Relaxed structures: WO3

Biaxial strain was applied to WO3 in the (001) plane. Positive strain is tensile. The atoms and the rest of the lattice relaxed, so that the only stress is the imposed one.

WO3 (P-421m), -1.5% biaxial strain in the (001) plane, relaxed in PBE (GPAW):
{"group": "P-42_1m", "cell": {"a": 7.52, "c": 4.011}, "sites": [["O", "4e", 0.2417, 0.7417, 0.508], ["O", "8f", 0.0064, 0.2504, 0.0046], ["W", "4e", 0.2343, 0.7343, 0.0718]]}

WO3 (P-421m), -0.75% biaxial strain in the (001) plane, relaxed in PBE (GPAW):
{"group": "P-42_1m", "cell": {"a": 7.577, "c": 3.969}, "sites": [["O", "4e", 0.2425, 0.7425, 0.5073], ["O", "8f", 0.0059, 0.2507, 0.0048], ["W", "4e", 0.2324, 0.7324, 0.0646]]}

WO3 (P-421m), +0.75% biaxial strain in the (001) plane, relaxed in PBE (GPAW):
{"group": "P-42_1m", "cell": {"a": 7.692, "c": 3.889}, "sites": [["O", "4e", 0.2462, 0.7462, 0.506], ["O", "8f", 0.0035, 0.2512, 0.0045], ["W", "4e", 0.2296, 0.7296, 0.0492]]}

WO3 (P-421m), +1.5% biaxial strain in the (001) plane, relaxed in PBE (GPAW):
{"group": "P-42_1m", "cell": {"a": 7.749, "c": 3.839}, "sites": [["O", "4e", 0.2495, 0.7495, 0.5053], ["O", "8f", 0.0017, 0.2515, 0.0041], ["W", "4e", 0.2287, 0.7287, 0.0378]]}

WO3 (P-421m), +1.5% biaxial strain in the (001) plane, other dimensions held, relaxed in PBE (GPAW):
{"group": "P-42_1m", "cell": {"a": 7.749, "c": 3.926}, "sites": [["O", "4e", 0.2464, 0.7464, 0.5023], ["O", "8f", 0.0021, 0.2513, 0.0049], ["W", "4e", 0.2293, 0.7293, 0.0499]]}
